Relaxed structures: Mg3Ru

Films of Mg3Ru with (100) faces were cut to different thicknesses. Each has the bulk's composition, and bare surfaces. The in-plane lattice was held at the bulk's, and all atoms relaxed.

The (100) surface of Mg3Ru (I4/mmm), 4.1 Å film, relaxed in r2SCAN:
16
Lattice="16.3092 0 0 0 4.1072 0 0 0 15.0458" pbc="T T F"
Mg 8.155 0 5.46
Mg 5.694 2.054 5.592
Mg 10.615 2.054 5.592
Mg 3.384 0 6.672
Mg 12.925 0 6.672
Ru 6.164 0 7.1
Ru 10.145 0 7.1
Mg 0 0 7.354
Mg 8.155 2.054 7.692
Ru 1.991 2.054 7.945
Ru 14.319 2.054 7.945
Mg 4.77 2.054 8.374
Mg 11.539 2.054 8.374
Mg 2.461 0 9.454
Mg 13.849 0 9.454
Mg 0 2.054 9.586

The (100) surface of Mg3Ru (I4/mmm), 4.1 Å film, relaxed in PBEsol:
16
Lattice="16.279 0 0 0 4.0913 0 0 0 15.0458" pbc="T T F"
Mg 8.139 0 5.465
Mg 5.688 2.046 5.594
Mg 10.591 2.046 5.594
Mg 3.377 0 6.663
Mg 12.902 0 6.663
Ru 6.15 0 7.115
Ru 10.129 0 7.115
Mg 0 0 7.333
Mg 8.139 2.046 7.712
Ru 1.989 2.046 7.931
Ru 14.29 2.046 7.931
Mg 4.762 2.046 8.382
Mg 11.517 2.046 8.382
Mg 2.451 0 9.452
Mg 13.827 0 9.452
Mg 0 2.046 9.581

The (100) surface of Mg3Ru (I4/mmm), 6.1 Å film, relaxed in r2SCAN (doubtful: the cell's symmetry or starting geometry may have kept it from a lower structure):
24
Lattice="16.3092 0 0 0 4.1072 0 0 0 17.0915" pbc="T T F"
Mg 0 0 6.058
Mg 3.48 0 6.183
Mg 12.83 0 6.183
Mg 8.155 0 6.599
Mg 5.878 2.054 6.678
Mg 10.431 2.054 6.678
Ru 1.829 2.054 6.771
Ru 14.48 2.054 6.771
Mg 1.879 0 8.546
Ru 6.157 0 8.546
Ru 10.153 0 8.546
Mg 14.43 0 8.546
Mg 0 2.054 8.546
Mg 3.863 2.054 8.546
Mg 8.155 2.054 8.546
Mg 12.447 2.054 8.546
Ru 1.829 2.054 10.32
Ru 14.48 2.054 10.32
Mg 5.878 2.054 10.413
Mg 10.431 2.054 10.413
Mg 8.155 0 10.492
Mg 3.48 0 10.908
Mg 12.83 0 10.908
Mg 0 0 11.033

The (100) surface of Mg3Ru (I4/mmm), 6.1 Å film, relaxed in PBEsol (doubtful: the cell's symmetry or starting geometry may have kept it from a lower structure):
24
Lattice="16.279 0 0 0 4.0913 0 0 0 17.0915" pbc="T T F"
Mg 0 0 6.039
Mg 3.442 0 6.142
Mg 12.837 0 6.142
Mg 8.139 0 6.603
Mg 5.863 2.046 6.678
Mg 10.416 2.046 6.678
Ru 1.818 2.046 6.767
Ru 14.461 2.046 6.767
Mg 1.88 0 8.546
Ru 6.147 0 8.546
Ru 10.132 0 8.546
Mg 14.399 0 8.546
Mg 0 2.046 8.546
Mg 3.847 2.046 8.546
Mg 8.139 2.046 8.546
Mg 12.432 2.046 8.546
Ru 1.818 2.046 10.325
Ru 14.461 2.046 10.325
Mg 5.863 2.046 10.414
Mg 10.416 2.046 10.414
Mg 8.139 0 10.488
Mg 3.442 0 10.95
Mg 12.837 0 10.95
Mg 0 0 11.052

The (100) surface of Mg3Ru (I4/mmm), 8.2 Å film, relaxed in r2SCAN:
32
Lattice="16.3092 0 0 0 4.1072 0 0 0 19.1372" pbc="T T F"
Mg 8.155 0 6.135
Mg 3.302 0 6.397
Mg 13.007 0 6.397
Mg 5.784 2.054 6.412
Mg 10.525 2.054 6.412
Mg 0 0 6.496
Ru 1.662 2.054 7.166
Ru 14.647 2.054 7.166
Mg 8.155 2.054 8.016
Ru 6.071 0 8.251
Ru 10.238 0 8.251
Mg 3.954 2.054 8.509
Mg 12.356 2.054 8.509
Mg 1.938 0 8.919
Mg 14.371 0 8.919
Mg 0 2.054 9.143
Mg 8.155 0 9.994
Mg 6.216 2.054 10.218
Mg 10.093 2.054 10.218
Mg 4.201 0 10.628
Mg 12.108 0 10.628
Ru 2.083 2.054 10.887
Ru 14.226 2.054 10.887
Mg 0 0 11.121
Ru 6.493 0 11.971
Ru 9.816 0 11.971
Mg 8.155 2.054 12.641
Mg 2.37 0 12.725
Mg 13.939 0 12.725
Mg 4.852 2.054 12.74
Mg 11.457 2.054 12.74
Mg 0 2.054 13.002

The (100) surface of Mg3Ru (I4/mmm), 8.2 Å film, relaxed in PBEsol:
32
Lattice="16.279 0 0 0 4.0913 0 0 0 19.1372" pbc="T T F"
Mg 8.139 0 6.122
Mg 3.258 0 6.391
Mg 13.021 0 6.391
Mg 5.767 2.046 6.392
Mg 10.512 2.046 6.392
Mg 0 0 6.475
Ru 1.636 2.046 7.193
Ru 14.642 2.046 7.193
Mg 8.139 2.046 7.997
Ru 6.048 0 8.219
Ru 10.231 0 8.219
Mg 3.944 2.046 8.502
Mg 12.335 2.046 8.502
Mg 1.93 0 8.938
Mg 14.349 0 8.938
Mg 0 2.046 9.188
Mg 8.139 0 9.949
Mg 6.209 2.046 10.199
Mg 10.07 2.046 10.199
Mg 4.196 0 10.635
Mg 12.083 0 10.635
Ru 2.092 2.046 10.918
Ru 14.187 2.046 10.918
Mg 0 0 11.14
Ru 6.503 0 11.944
Ru 9.776 0 11.944
Mg 2.372 0 12.745
Mg 13.906 0 12.745
Mg 4.881 2.046 12.746
Mg 8.139 2.046 12.662
Mg 11.398 2.046 12.746
Mg 0 2.046 13.015

The (100) surface of Mg3Ru (I4/mmm), 10.2 Å film, relaxed in r2SCAN (doubtful: the cell's symmetry or starting geometry may have kept it from a lower structure):
40
Lattice="16.3092 0 0 0 4.1072 0 0 0 21.1829" pbc="T T F"
Mg 3.538 0 6.239
Mg 12.771 0 6.239
Mg 0 0 6.274
Mg 8.155 0 6.496
Mg 5.944 2.054 6.581
Mg 10.365 2.054 6.581
Ru 1.893 2.054 6.926
Ru 14.416 2.054 6.926
Ru 6.204 0 8.525
Ru 10.105 0 8.525
Mg 4.061 2.054 8.524
Mg 8.155 2.054 8.487
Mg 12.249 2.054 8.524
Mg 2.061 0 8.635
Mg 14.248 0 8.635
Mg 0 2.054 8.643
Mg 0 0 10.591
Mg 4.15 0 10.591
Mg 8.155 0 10.591
Mg 12.159 0 10.591
Ru 1.977 2.054 10.591
Mg 6.118 2.054 10.591
Mg 10.191 2.054 10.591
Ru 14.332 2.054 10.591
Mg 2.061 0 12.548
Mg 14.248 0 12.548
Mg 0 2.054 12.54
Ru 6.204 0 12.658
Ru 10.105 0 12.658
Mg 4.061 2.054 12.659
Mg 8.155 2.054 12.695
Mg 12.249 2.054 12.659
Ru 1.893 2.054 14.257
Ru 14.416 2.054 14.257
Mg 5.944 2.054 14.602
Mg 10.365 2.054 14.602
Mg 8.155 0 14.687
Mg 0 0 14.908
Mg 3.538 0 14.944
Mg 12.771 0 14.944

The (100) surface of Mg3Ru (I4/mmm), 10.2 Å film, relaxed in PBEsol (doubtful: the cell's symmetry or starting geometry may have kept it from a lower structure):
40
Lattice="16.279 0 0 0 4.0913 0 0 0 21.1829" pbc="T T F"
Mg 3.488 0 6.2
Mg 12.791 0 6.2
Mg 0 0 6.259
Mg 8.139 0 6.517
Mg 5.923 2.046 6.589
Mg 10.356 2.046 6.589
Ru 1.88 2.046 6.926
Ru 14.399 2.046 6.926
Ru 6.193 0 8.527
Ru 10.086 0 8.527
Mg 4.045 2.046 8.523
Mg 8.139 2.046 8.502
Mg 12.234 2.046 8.523
Mg 2.054 0 8.633
Mg 14.225 0 8.633
Mg 0 2.046 8.654
Mg 0 0 10.591
Mg 4.137 0 10.591
Mg 8.139 0 10.591
Mg 12.142 0 10.591
Ru 1.982 2.046 10.591
Mg 6.102 2.046 10.591
Mg 10.177 2.046 10.591
Ru 14.297 2.046 10.591
Mg 2.054 0 12.55
Mg 14.225 0 12.55
Mg 0 2.046 12.529
Ru 6.193 0 12.656
Ru 10.086 0 12.656
Mg 4.045 2.046 12.66
Mg 8.139 2.046 12.681
Mg 12.234 2.046 12.66
Ru 1.88 2.046 14.257
Ru 14.399 2.046 14.257
Mg 5.923 2.046 14.594
Mg 10.356 2.046 14.594
Mg 8.139 0 14.666
Mg 0 0 14.923
Mg 3.488 0 14.983
Mg 12.791 0 14.983
